Relaxed structures: Co6PdNi

Biaxial strain was applied to Co6PdNi in the (001) plane. Positive strain is tensile. Indices refer to the conventional cell of the ordered crystal (Pm). The atoms and the rest of the lattice relaxed, so that the only stress is the imposed one.

Co6PdNi (Pm), -1.5% biaxial strain in the (001) plane, spin-polarized, relaxed in PBEsol (VASP):
{"group": "Pm", "cell": {"a": 4.268, "b": 2.463, "c": 8.303, "beta": 99.66}, "sites": [["Co", "1a", 0.2467, 0, 0.7486], ["Co", "1a", 0.5096, 0, 0.5107], ["Co", "1a", 0.7513, 0, 0.2528], ["Co", "1a", 0.9936, 0, 0.9884], ["Co", "1b", 0.7473, 0.5, 0.7493], ["Co", "1b", 0.9977, 0.5, 0.5059], ["Ni", "1b", 0.5038, 0.5, 0.9951], ["Pd", "1b", 0.2499, 0.5, 0.249]]}

Co6PdNi (Pm), -3% biaxial strain in the (001) plane, spin-polarized, relaxed in PBEsol (VASP):
{"group": "Pm", "cell": {"a": 4.203, "b": 2.425, "c": 8.373, "beta": 99.45}, "sites": [["Co", "1a", 0.2469, 0, 0.7488], ["Co", "1a", 0.5086, 0, 0.5107], ["Co", "1a", 0.7512, 0, 0.2534], ["Co", "1a", 0.9941, 0, 0.9882], ["Co", "1b", 0.7475, 0.5, 0.7493], ["Co", "1b", 0.9988, 0.5, 0.5059], ["Ni", "1b", 0.5033, 0.5, 0.9952], ["Pd", "1b", 0.2495, 0.5, 0.2485]]}

Co6PdNi (Pm), -4.5% biaxial strain in the (001) plane, spin-polarized, relaxed in PBEsol (VASP):
{"group": "Pm", "cell": {"a": 4.138, "b": 2.388, "c": 8.447, "beta": 99.27}, "sites": [["Co", "1a", 0.2477, 0, 0.7492], ["Co", "1a", 0.5076, 0, 0.5104], ["Co", "1a", 0.7508, 0, 0.2552], ["Co", "1a", 0.9948, 0, 0.9872], ["Co", "1b", 0, 0.5, 0.5062], ["Co", "1b", 0.7475, 0.5, 0.7488], ["Ni", "1b", 0.5038, 0.5, 0.9957], ["Pd", "1b", 0.2479, 0.5, 0.2473]]}

Co6PdNi (Pm), -4.5% biaxial strain in the (001) plane, other dimensions held, spin-polarized, relaxed in PBEsol (VASP):
{"group": "Pm", "cell": {"a": 4.138, "b": 2.388, "c": 8.226, "beta": 99.45}, "sites": [["Co", "1a", 0.2472, 0, 0.7488], ["Co", "1a", 0.5083, 0, 0.5107], ["Co", "1a", 0.7513, 0, 0.2525], ["Co", "1a", 0.9939, 0, 0.9887], ["Co", "1b", 0.7479, 0.5, 0.7495], ["Co", "1b", 0.9984, 0.5, 0.5056], ["Ni", "1b", 0.503, 0.5, 0.9952], ["Pd", "1b", 0.25, 0.5, 0.2489]]}
